Relaxed structures: HfPdCu

Films of HfPdCu with (110) faces were cut to different thicknesses. Each has the bulk's composition, and bare surfaces. The in-plane lattice was held at the bulk's, and all atoms relaxed.

The (110) surface of HfPdCu (I4mm), 7.1 Å film, relaxed in r2SCAN:
9
Lattice="4.8138 0.0015 0 -2.3727 4.1474 0 0 0 17.751" pbc="T T F"
Hf 3.615 2.068 6.485
Cu 1.2 0.687 6.565
Pd 1.221 3.451 6.644
Hf 0.036 0.021 8.876
Pd 2.482 1.42 8.876
Cu 0.012 2.759 8.876
Pd 1.221 3.451 11.107
Cu 1.2 0.687 11.186
Hf 3.615 2.068 11.266

The (110) surface of HfPdCu (I4mm), 7.1 Å film, relaxed in PBEsol:
9
Lattice="4.7838 0 0 -2.3592 4.1239 0 0 0 17.751" pbc="T T F"
Hf 3.591 2.054 6.497
Cu 1.194 0.683 6.575
Pd 1.212 3.43 6.655
Hf 0.037 0.021 8.876
Pd 2.464 1.41 8.876
Cu 0.011 2.743 8.876
Pd 1.212 3.43 11.096
Cu 1.194 0.683 11.176
Hf 3.591 2.054 11.254

The (110) surface of HfPdCu (I4mm), 11.9 Å film, relaxed in r2SCAN:
15
Lattice="4.8138 0.0015 0 -2.3727 4.1474 0 0 0 22.502" pbc="T T F"
Cu 1.189 0.68 6.545
Hf 3.61 2.066 6.467
Pd 1.224 3.453 6.617
Pd 2.455 1.404 8.848
Hf 0.019 0.011 8.861
Cu 0.021 2.765 8.857
Cu 1.226 0.701 11.251
Hf -1.179 2.078 11.251
Pd 1.23 3.456 11.251
Hf 0.019 0.011 13.641
Cu 0.021 2.765 13.645
Pd 2.455 1.404 13.654
Pd 1.224 3.453 15.885
Cu 1.189 0.68 15.957
Hf 3.61 2.066 16.035

The (110) surface of HfPdCu (I4mm), 11.9 Å film, relaxed in PBEsol:
15
Lattice="4.7838 0 0 -2.3592 4.1239 0 0 0 22.502" pbc="T T F"
Hf 3.588 2.053 6.494
Cu 1.182 0.676 6.567
Pd 1.215 3.432 6.643
Hf 0.02 0.011 8.875
Pd 2.437 1.394 8.86
Cu 0.022 2.749 8.874
Cu 1.22 0.698 11.251
Hf -1.175 2.065 11.251
Pd 1.219 3.434 11.251
Hf 0.02 0.011 13.627
Pd 2.437 1.394 13.642
Cu 0.022 2.749 13.628
Cu 1.182 0.676 15.936
Pd 1.215 3.432 15.86
Hf 3.588 2.053 16.008

The (110) surface of HfPdCu (I4mm), 14.3 Å film, relaxed in r2SCAN:
18
Lattice="4.8138 0.0015 0 -2.3727 4.1474 0 0 0 24.8776" pbc="T T F"
Cu 1.187 0.679 6.539
Hf 3.608 2.064 6.457
Pd 1.221 3.451 6.608
Pd 2.453 1.404 8.838
Cu 0.021 2.764 8.846
Hf 0.018 0.01 8.853
Hf -1.177 2.079 11.247
Pd 1.234 3.459 11.244
Cu 1.224 0.7 11.251
Hf 0.009 0.005 13.631
Pd 2.421 1.385 13.633
Cu 0.038 2.774 13.626
Cu 1.207 0.691 16.031
Hf -1.168 2.084 16.024
Pd 1.267 3.477 16.04
Pd 2.407 1.377 18.27
Cu 0.001 2.753 18.339
Hf 2.421 4.138 18.421

The (110) surface of HfPdCu (I4mm), 14.3 Å film, relaxed in PBEsol:
18
Lattice="4.7838 0 0 -2.3592 4.1239 0 0 0 24.8776" pbc="T T F"
Hf 3.585 2.051 6.487
Cu 1.179 0.675 6.567
Pd 1.213 3.431 6.639
Hf 0.018 0.01 8.874
Pd 2.436 1.394 8.855
Cu 0.021 2.749 8.869
Cu 1.218 0.697 11.257
Hf -1.171 2.067 11.253
Pd 1.224 3.437 11.251
Hf 0.008 0.005 13.624
Pd 2.404 1.375 13.627
Cu 0.039 2.759 13.621
Cu 1.201 0.687 16.009
Hf -1.162 2.072 16.003
Pd 1.256 3.455 16.022
Pd 2.392 1.369 18.238
Cu 0 2.737 18.311
Hf 2.405 4.113 18.39
